Computed properties of MnCoCl2Br2 (C2/m)

MnCoCl2Br2 was derived from MnNiCl2Br2 (C2/m; itself made from NiBr2 by substitution) by replacing Ni by Co.

rVV10: plane-wave DFT (our DFT code), gave the structure
r2SCAN0: hybrid DFT (our DFT code), at the rVV10 geometry

Computing times, on virtual CPUs of a shared Intel Xeon (Granite Rapids) server
Method | k-points | One run
rVV10 (our DFT code) | 7×7×4 | 2 min on 4 CPUs
r2SCAN0 (our DFT code) | 4×4×2 | 4 min on 8 CPUs
One run is the wall time to compute the 6-atom cell from scratch, at fixed geometry with those k-points, plus any analysis of its bands, orbitals and charges, which differs between methods.

The formation energy's elemental references include the Br2 molecule and antiferromagnetic fcc Mn. Bulk MnCoCl2Br2 was computed with parallel spins. At its relaxed geometry under rVV10, the lower of two antiparallel starts ends about 20 meV per magnetic atom lower, so the moment, gap and stability given are not the ground state's. The geometry comes from the rVV10 functional, which tends to make lattice constants too large, by up to about 3%.

Property | rVV10 | r2SCAN0
Band gap (eV) | 0.00 | 4.46
Formation energy (eV/atom) | −0.878 | n/a
Spin moment per atom (μB) | 1.32 | 1.33
Volume per atom (Å³) | 24.10 | n/a
Bulk modulus (GPa) | 24 | n/a
Shear modulus (GPa) | 11 | n/a

It has no band gap in rVV10. Local-orbital LDA in the program SIESTA disagrees on the volume per atom, giving 20.33 Å³. Local-orbital LDA in the program CP2K has no result, as it didn't converge within the allowed steps.

At 0 K, rVV10 finds no imaginary vibration at the zone centre.

The crystal is monoclinic (C2/m). Its primitive cell in extended XYZ format, in Å:
6
Lattice="6.1024 -1.859 0.0312 6.1024 1.859 0.0312 -0.9254 0 6.3698" pbc="T T T"
Cl 4.655 0 0.859
Cl 6.624 0 5.573
Mn 5.64 0 3.216
Co 0 0 0
Br 1.24 0 2.297
Br 10.04 0 4.135

Mn has 4 Br at 2.67 and 2 Cl at 2.55 Å; Co has 2 Br at 2.61 and 4 Cl at 2.50 Å.